SnGe2C2 (Imm2)

SnGe2C2 was built from SnGe2Si2 (Imm2; itself made from Ge by substitution) by replacing Si by C.

VASP relaxed the cell in r2SCAN, with PBE PAW potentials (C, Ge_d, Sn_d), a 520 eV cutoff, Gaussian smearing of 0.1 eV. A copy was also relaxed with PBEsol (VASP).

Computing times, on virtual CPUs of a shared AMD EPYC server
Method | k-points | One run
r2SCAN (VASP) | 8×8×8 | 3.3 min on 6 CPUs
PBEsol (VASP) | 8×8×8 | 2.1 min on 4 CPUs
MS0 (VASP) | 8×8×8 | 5.2 min on 4 CPUs
One run is the wall time to compute the 10-atom cell from scratch, at fixed geometry with those k-points, plus any analysis of its bands, orbitals and charges, which differs between methods.

An atom moved by 0.9 Å as the cell relaxed, so its bonds may not be those that it was built with. A machine-learned potential finds that this structure, once disturbed, distorts and gains at least 468 meV per atom. The formation energy's elemental references include diamond-cubic C. The density of states is a broadened average over interpolated bands, and can be 20% or more from the value at the Fermi level itself.

The crystal is orthorhombic (Imm2). Its primitive cell in JSON:
{"lattice_angstrom": [[0.0, -3.5195, 0.0], [-3.5272, 0.0, 0.0], [1.7636, -1.7597, -13.023]], "species": ["C", "C", "C", "C", "Ge", "Ge", "Ge", "Ge", "Sn", "Sn"], "fractional": [[0.9893, 0.0107, 0.0214], [0.9577, 0.5423, 0.0846], [0.3776, 0.1224, 0.2448], [0.5188, 0.9812, 0.9625], [0.4196, 0.5804, 0.1608], [0.7567, 0.7433, 0.4866], [0.1975, 0.8025, 0.6049], [0.1385, 0.3615, 0.723], [0.8291, 0.1709, 0.3419], [0.5653, 0.4347, 0.8695]]}

In r2SCAN it is unstable against its elements.

Property | Method and value
Formation energy (eV/atom) | r2SCAN gives 1.095, PBEsol gives 1.068
Volume per atom (Å³) | r2SCAN gives 16.17, PBEsol gives 15.90
Density of states at E_F (states/eV per atom) | r2SCAN gives 0.12, PBEsol gives 0.23

It has no band gap in r2SCAN. The machine-learned potential SevenNet-0 has no result, as its cell changes shape by over a third as it relaxes.